Computed properties of In2SiSTe2 (P3m1)

This crystal was derived from In2GeSTe2 (P3m1; itself made from InTe by substitution) by replacing Ge by Si.

The geometry is from r2SCAN (our DFT code, 500 eV cutoff) under symmetry constraints. Values from the hybrid HSE06 (our DFT code), PBEsol (our DFT code) and the machine-learned potential SevenNet-0 follow a separate relaxation.

Computing times, on virtual CPUs of a shared AMD EPYC server
Method | k-points | One run
r2SCAN (our DFT code) | 10×10×4 | 54 s on 1 CPU
PBEsol (our DFT code) | 10×10×4 | 34 s on 1 CPU
r2SCAN+rVV10 (VASP) | 10×10×4 | not given
HSE06 (our DFT code) | 8×8×3 | 48 s on 4 CPUs
SevenNet-0 | n/a | under 1 s on 1 CPU
One run is the wall time to compute the 6-atom cell from scratch, at fixed geometry with those k-points, plus any analysis of its bands, orbitals and charges, which differs between methods.

A machine-learned potential finds that this structure, once disturbed, distorts and gains at least 39 meV per atom. The formation energy's elemental references include the S8 molecule. HSE06 tends to make a metal's bands too wide and its moments too large, so a GGA is often nearer to measurement. The density of states is a broadened average over interpolated bands, and can be 20% or more from the value at the Fermi level itself.

Property | r2SCAN | HSE06 | PBEsol | SevenNet-0
Formation energy (eV/atom) | −0.170 | −0.134 | −0.150 | −0.150
Volume per atom (Å³) | 26.90 | 26.89 | 24.83 | 27.63
Bulk modulus (GPa) | n/a | 25 | 45 | n/a
Density of states at E_F (states/eV per atom) | 0.23 | 0.16 | 0.42 | n/a
Shear modulus (GPa) | n/a | 13 | 13 | n/a
Debye temperature from elasticity (K) | n/a | 166 | 168 | n/a
Highest phonon at Γ (cm⁻¹) | 276 | 288 | 235 | 222

It has no band gap in r2SCAN, and the states at the Fermi level are mainly Te p, In p and In s. It has none in HSE06 either.

At 0 K, r2SCAN finds no imaginary vibration at the zone centre, though SevenNet-0 finds it unstable, with imaginary vibration at the zone centre (down to 27i cm⁻¹).

The crystal is trigonal (P3m1). Its primitive cell in POSCAR format:
In2SiSTe2
1.0
4.0859 0 0
-2.0429 3.5385 0
0 0 11.1647
S Si In Te
1 1 2 2
Direct
0.6667 0.3333 0.8215
0 0 0.98
0.6667 0.3333 0.3487
0.3333 0.6667 0.7066
0.3333 0.6667 0.108
0 0 0.5352